Relaxed structures: Lu2SiO5

In Lu2SiO5, one Si atom in 4 was replaced by Ga or Ge. All runs used one cell of 32 atoms, in which the atoms and the lattice relaxed.

Lu2SiO5 (P21/c), relaxed in HSE06:
{"group": "P2_1/c", "cell": {"a": 9.094, "b": 6.63, "c": 6.656, "beta": 101.23}, "sites": [["Lu", "4e", 0.0343, 0.6179, 0.7277], ["Lu", "4e", 0.3537, 0.6413, 0.5014], ["O", "4e", 0.1069, 0.6228, 0.4246], ["O", "4e", 0.116, 0.1464, 0.468], ["O", "4e", 0.2899, 0.5604, 0.7988], ["O", "4e", 0.3514, 0.5632, 0.1779], ["O", "4e", 0.3999, 0.2044, 0.0002], ["Si", "4e", 0.2975, 0.0967, 0.4944]]}

Lu2SiO5 (P21/c), relaxed in r2SCAN+rVV10:
{"group": "P2_1/c", "cell": {"a": 8.984, "b": 6.643, "c": 6.573, "beta": 102.58}, "sites": [["Lu", "4e", 0.0314, 0.1202, 0.231], ["Lu", "4e", 0.3597, 0.1407, 0.021], ["O", "4e", 0.1098, 0.1203, 0.9276], ["O", "4e", 0.1143, 0.6437, 0.9843], ["O", "4e", 0.2881, 0.0617, 0.3107], ["O", "4e", 0.3629, 0.0616, 0.6955], ["O", "4e", 0.3981, 0.7047, 0.5076], ["Si", "4e", 0.2984, 0.5955, 0.0086]]}

Lu2SiO5 (P21/c), relaxed in CAM-B3LYP:
{"group": "P2_1/c", "cell": {"a": 9.102, "b": 6.64, "c": 6.656, "beta": 100.71}, "sites": [["Lu", "4e", 0.0335, 0.6177, 0.7278], ["Lu", "4e", 0.3531, 0.6409, 0.4974], ["O", "4e", 0.1066, 0.6232, 0.4235], ["O", "4e", 0.1168, 0.1468, 0.467], ["O", "4e", 0.2899, 0.5592, 0.7963], ["O", "4e", 0.3501, 0.5629, 0.1739], ["O", "4e", 0.3998, 0.2047, 0.9979], ["Si", "4e", 0.2977, 0.097, 0.4917]]}

Ga substituting for Si in Lu2SiO5 (P21/c), 1 in 4, spin-polarized, relaxed in HSE06:
32
Lattice="1.4809 -0.0377 -6.4505 -0.0196 -6.7195 -0.0432 -9.1584 -0.0295 -0.226" pbc="T T T"
Lu -4.421 -1.026 -6.569
Si -1.236 -2.757 -6.534
O -2.155 -1.439 -6.49
O 0.385 -2.431 -6.373
O 0.37 -5.93 -6.064
O -1.423 -3.809 -5.27
O -4.695 -3.248 -5.305
Lu -7.72 -0.857 -5.209
Lu 0.766 -4.2 -4.733
O -5.526 -0.616 -4.74
O -2.262 -6.267 -4.517
O -7.347 -2.602 -3.893
O -7.527 -5.827 -3.695
O -4.701 -4.521 -3.452
Ga -5.727 -6.057 -3.449
Lu -2.445 -4.243 -3.379
O -2.931 -1.957 -3.378
Lu -5.196 -2.32 -3.288
Si -2.014 -0.633 -3.29
O -0.417 -1.012 -3.067
O -0.381 -4.157 -2.767
O -2.232 -6.299 -2.066
O -5.288 -0.493 -2.104
Lu -8.491 -2.596 -1.964
Lu 0.016 -5.952 -1.576
O -3.019 -3.772 -1.287
O -6.205 -2.967 -1.347
O -8.052 -0.854 -0.732
O -8.059 -4.404 -0.418
Lu -3.237 -5.791 -0.161
O -5.528 -5.426 -0.204
Si -6.455 -4.122 -0.192

Ga substituting for Si in Lu2SiO5 (P21/c), 1 in 4, spin-polarized, relaxed in PBEsol:
32
Lattice="1.355 -0.0043 -6.4329 -0.026 -6.6677 -0.0102 -9.0898 -0.0361 -0.3884" pbc="T T T"
Lu -1.871 -5.732 -6.514
Si -1.349 -2.678 -6.464
O -2.273 -1.345 -6.498
O 0.278 -2.358 -6.315
O 0.245 -5.86 -5.999
O -4.737 -3.003 -5.615
Lu -7.741 -0.812 -5.329
O -1.536 -3.736 -5.187
O -5.553 -0.559 -4.9
Lu 0.665 -4.14 -4.698
O -2.337 -6.217 -4.446
O -7.361 -2.575 -4.075
O -7.537 -5.761 -3.798
Ga -5.703 -5.94 -3.549
O -4.673 -4.477 -3.466
Lu -5.221 -2.362 -3.545
O -2.968 -1.989 -3.355
Lu -2.521 -4.239 -3.283
Si -2.058 -0.653 -3.257
O -0.441 -1.005 -3.058
O -0.432 -4.119 -2.719
O -5.3 -0.552 -2.303
Lu -8.45 -2.586 -2.115
O -2.26 -6.261 -1.988
O -6.216 -2.997 -1.638
Lu -0.015 -5.899 -1.538
O -3.004 -3.758 -1.212
O -8.001 -0.846 -0.889
O -8.03 -4.372 -0.54
Si -6.406 -4.068 -0.375
O -5.488 -5.405 -0.314
Lu -5.88 -1.026 -0.322

Ga substituting for Si in Lu2SiO5 (P21/c), 1 in 4, spin-polarized, relaxed in r2SCAN:
32
Lattice="1.4577 -0.0319 -6.4207 -0.0129 -6.7041 -0.0355 -9.1172 -0.02 -0.2485" pbc="T T T"
Si -1.244 -2.744 -6.505
O -2.162 -1.424 -6.463
Lu -4.417 -1.019 -6.548
O 0.379 -2.416 -6.363
O 0.348 -5.919 -6.021
O -4.661 -3.16 -5.342
O -1.423 -3.793 -5.238
Lu -7.703 -0.838 -5.192
Lu 0.761 -4.189 -4.711
O -5.515 -0.586 -4.73
O -2.29 -6.255 -4.501
O -7.312 -2.59 -3.905
O -7.5 -5.797 -3.665
Ga -5.692 -6.017 -3.421
O -4.679 -4.494 -3.419
Lu -2.452 -4.244 -3.363
O -2.92 -1.97 -3.367
Lu -5.173 -2.312 -3.303
Si -2.011 -0.641 -3.29
O -0.405 -1.01 -3.095
O -0.389 -4.145 -2.743
O -5.232 -0.487 -2.101
O -2.208 -6.301 -2.048
Lu -8.462 -2.578 -1.975
Lu 0.02 -5.937 -1.563
O -6.192 -2.961 -1.391
O -3.016 -3.773 -1.28
O -8.008 -0.837 -0.754
O -8.037 -4.379 -0.402
Lu -3.227 -5.781 -0.163
O -5.506 -5.405 -0.204
Si -6.426 -4.096 -0.21

Ga substituting for Si in Lu2SiO5 (P21/c), 1 in 4, spin-polarized, relaxed in r2SCAN+rVV10:
32
Lattice="1.5497 -0.0145 -6.3559 0.0268 -6.7182 -0.0076 -9.0475 0.0337 -0.0998" pbc="T T T"
Si -4.827 -4.032 -6.384
O -2.006 -1.455 -6.35
O 0.516 -2.427 -6.313
Lu -4.254 -0.925 -6.241
O 0.451 -5.942 -5.941
O -1.288 -3.835 -5.205
O -4.509 -3.095 -5.083
Lu -7.582 -0.788 -4.978
Lu 0.873 -4.205 -4.648
O -2.282 -6.304 -4.512
O -5.411 -0.536 -4.464
O -7.169 -2.536 -3.692
O -7.363 -5.75 -3.404
Lu -2.384 -4.25 -3.385
O -2.814 -1.972 -3.299
Si -1.932 -0.63 -3.315
O -4.601 -4.44 -3.236
Ga -5.571 -5.982 -3.135
O -0.324 -0.984 -3.144
Lu -5.039 -2.254 -3.043
O -0.334 -4.137 -2.717
O -2.084 -6.29 -2.062
Lu -8.37 -2.5 -1.804
O -4.991 -0.374 -1.845
Lu 0.091 -5.917 -1.522
O -2.975 -3.795 -1.3
O -6.128 -2.863 -1.185
O -7.909 -0.753 -0.591
Lu -3.206 -5.828 -0.234
O -7.986 -4.298 -0.214
O -5.479 -5.331 -0.071
Si -2.651 -2.754 -0.093

Ga substituting for Si in Lu2SiO5 (P21/c), 1 in 4, spin-polarized, relaxed in CAM-B3LYP:
32
Lattice="1.4661 -0.0386 -6.456 -0.0231 -6.7327 -0.0449 -9.1674 -0.0342 -0.2493" pbc="T T T"
Lu -4.443 -1.031 -6.606
Si -1.26 -2.762 -6.541
O -2.178 -1.445 -6.504
O 0.359 -2.435 -6.38
O 0.354 -5.939 -6.07
O -1.44 -3.809 -5.279
O -4.721 -3.283 -5.319
Lu -7.75 -0.864 -5.234
O -5.542 -0.621 -4.769
Lu 0.76 -4.207 -4.742
O -2.272 -6.282 -4.517
O -7.366 -2.611 -3.92
O -7.537 -5.838 -3.724
Ga -5.741 -6.078 -3.486
O -4.716 -4.54 -3.482
Lu -2.455 -4.246 -3.38
O -2.939 -1.956 -3.382
Lu -5.212 -2.332 -3.314
Si -2.026 -0.633 -3.291
O -0.43 -1.011 -3.074
O -0.39 -4.166 -2.769
O -2.242 -6.317 -2.07
O -5.314 -0.497 -2.139
Lu -8.512 -2.606 -1.987
Lu 0.019 -5.961 -1.58
O -6.211 -2.98 -1.362
O -3.023 -3.775 -1.285
O -8.066 -0.864 -0.757
O -8.059 -4.417 -0.441
Lu -3.244 -5.805 -0.159
O -5.534 -5.439 -0.227
Si -6.456 -4.136 -0.212

Ge substituting for Si in Lu2SiO5 (P21/c), 1 in 4, relaxed in HSE06:
32
Lattice="1.4131 0.0014 -6.5341 -0.0117 -6.6547 -0.0011 -9.142 -0.016 -0.3229" pbc="T T T"
Lu -1.835 -5.713 -6.585
O -2.251 -1.358 -6.601
Si -1.325 -2.676 -6.533
O 0.286 -2.342 -6.315
O 0.314 -5.833 -6.063
O -4.796 -2.939 -5.663
Lu -7.742 -0.805 -5.387
O -1.537 -3.724 -5.261
O -5.509 -0.471 -4.9
Lu 0.683 -4.103 -4.767
O -2.255 -6.212 -4.471
O -7.364 -2.526 -4.076
O -7.417 -5.692 -3.797
Ge -5.685 -5.978 -3.554
Lu -5.208 -2.395 -3.553
O -4.692 -4.581 -3.467
O -2.959 -1.958 -3.372
Lu -2.491 -4.235 -3.305
Si -2.035 -0.636 -3.275
O -0.427 -0.983 -3.055
O -0.375 -4.136 -2.784
O -5.415 -0.514 -2.327
Lu -8.434 -2.559 -2.115
O -2.257 -6.252 -1.995
O -6.214 -2.967 -1.609
Lu -0.021 -5.876 -1.495
O -2.94 -3.745 -1.199
O -8.065 -0.838 -0.818
O -8.041 -4.332 -0.538
O -5.503 -5.327 -0.253
Si -6.428 -4.005 -0.331
Lu -5.911 -0.996 -0.265

Ge substituting for Si in Lu2SiO5 (P21/c), 1 in 4, relaxed in PBEsol:
32
Lattice="1.3794 0.0004 -6.475 -0.0108 -6.6407 -0.002 -9.0737 -0.0149 -0.3524" pbc="T T T"
O -2.254 -1.333 -6.551
Lu -1.847 -5.695 -6.537
Si -1.333 -2.663 -6.495
O 0.295 -2.34 -6.307
O 0.283 -5.831 -6.004
O -4.742 -2.924 -5.625
Lu -7.713 -0.803 -5.356
O -1.524 -3.716 -5.212
O -5.503 -0.475 -4.888
Lu 0.674 -4.096 -4.739
O -2.293 -6.188 -4.452
O -7.318 -2.529 -4.074
O -7.405 -5.685 -3.756
Ge -5.656 -5.957 -3.532
O -4.667 -4.549 -3.456
Lu -5.181 -2.384 -3.544
O -2.946 -1.979 -3.357
Lu -2.482 -4.233 -3.287
Si -2.031 -0.643 -3.267
O -0.406 -0.978 -3.073
O -0.385 -4.122 -2.755
O -5.329 -0.522 -2.318
Lu -8.39 -2.552 -2.114
O -2.231 -6.24 -1.975
O -6.189 -2.958 -1.631
Lu -0.021 -5.865 -1.492
O -2.958 -3.747 -1.21
O -7.999 -0.824 -0.847
O -8.013 -4.317 -0.519
O -5.466 -5.338 -0.274
Si -6.384 -4.001 -0.341
Lu -5.867 -0.997 -0.285

Ge substituting for Si in Lu2SiO5 (P21/c), 1 in 4, relaxed in r2SCAN:
32
Lattice="1.4006 0.0006 -6.4819 -0.0102 -6.6601 -0.0016 -9.0918 -0.0141 -0.327" pbc="T T T"
Lu -1.834 -5.718 -6.56
O -2.233 -1.353 -6.558
Si -1.315 -2.677 -6.51
O 0.305 -2.348 -6.327
O 0.3 -5.847 -6.012
O -4.738 -2.938 -5.597
Lu -7.723 -0.806 -5.333
O -1.508 -3.719 -5.231
O -5.502 -0.468 -4.854
Lu 0.699 -4.11 -4.746
O -2.283 -6.213 -4.465
O -7.321 -2.533 -4.05
O -7.399 -5.699 -3.72
Ge -5.658 -5.982 -3.502
Lu -5.18 -2.396 -3.507
O -4.674 -4.578 -3.433
O -2.938 -1.967 -3.362
Lu -2.481 -4.239 -3.306
Si -2.024 -0.638 -3.28
O -0.407 -0.979 -3.092
O -0.38 -4.134 -2.759
O -5.341 -0.516 -2.286
Lu -8.41 -2.557 -2.087
O -2.227 -6.266 -1.991
O -6.202 -2.974 -1.593
Lu -0.008 -5.88 -1.496
O -2.956 -3.751 -1.218
O -8.013 -0.827 -0.82
O -8.019 -4.328 -0.478
Si -6.397 -4.007 -0.307
O -5.481 -5.336 -0.247
Lu -5.875 -0.995 -0.244

Ge substituting for Si in Lu2SiO5 (P21/c), 1 in 4, relaxed in r2SCAN+rVV10:
32
Lattice="1.4223 0.0008 -6.4348 -0.0078 -6.6608 -0.0009 -9.0465 -0.0108 -0.2844" pbc="T T T"
Lu -4.418 -0.991 -6.601
Si -1.27 -2.68 -6.489
O -2.178 -1.353 -6.51
O 0.352 -2.355 -6.322
O 0.319 -5.854 -5.971
O -4.661 -2.936 -5.485
O -1.458 -3.722 -5.212
Lu -7.678 -0.807 -5.241
O -5.471 -0.469 -4.756
Lu 0.735 -4.116 -4.72
O -2.285 -6.214 -4.464
O -7.263 -2.535 -3.974
O -7.358 -5.701 -3.615
Ge -5.618 -5.984 -3.405
O -4.648 -4.576 -3.361
Lu -5.136 -2.393 -3.406
Lu -2.458 -4.239 -3.319
O -2.9 -1.969 -3.347
Si -1.998 -0.636 -3.286
O -0.378 -0.972 -3.114
O -0.371 -4.13 -2.742
O -5.262 -0.509 -2.194
O -2.19 -6.267 -1.996
Lu -8.378 -2.548 -2.019
Lu 0.011 -5.875 -1.492
O -6.181 -2.967 -1.522
O -2.959 -3.748 -1.241
O -7.962 -0.815 -0.771
O -7.993 -4.318 -0.392
O -5.465 -5.334 -0.202
Si -6.369 -4.001 -0.238
Lu -3.222 -5.719 -0.113

Ge substituting for Si in Lu2SiO5 (P21/c), 1 in 4, relaxed in CAM-B3LYP:
32
Lattice="1.3915 0.001 -6.533 -0.0118 -6.67 -0.0016 -9.141 -0.0162 -0.3528" pbc="T T T"
Lu -1.858 -5.73 -6.582
O -2.272 -1.365 -6.604
Si -1.35 -2.683 -6.534
O 0.261 -2.347 -6.323
O 0.294 -5.846 -6.061
O -4.813 -2.95 -5.695
Lu -7.769 -0.807 -5.41
O -1.552 -3.727 -5.263
O -5.522 -0.468 -4.927
Lu 0.679 -4.114 -4.772
O -2.27 -6.23 -4.469
O -7.376 -2.531 -4.106
O -7.421 -5.704 -3.821
Ge -5.689 -5.993 -3.585
Lu -5.217 -2.404 -3.584
O -4.703 -4.595 -3.496
O -2.966 -1.96 -3.373
Lu -2.503 -4.242 -3.303
Si -2.049 -0.638 -3.276
O -0.44 -0.983 -3.063
O -0.383 -4.147 -2.782
O -5.424 -0.512 -2.36
Lu -8.45 -2.564 -2.139
O -2.262 -6.272 -1.997
O -6.22 -2.98 -1.637
Lu -0.016 -5.889 -1.499
O -2.946 -3.751 -1.197
O -8.067 -0.841 -0.848
O -8.037 -4.342 -0.557
Si -6.424 -4.014 -0.359
O -5.504 -5.337 -0.279
Lu -5.91 -0.995 -0.297
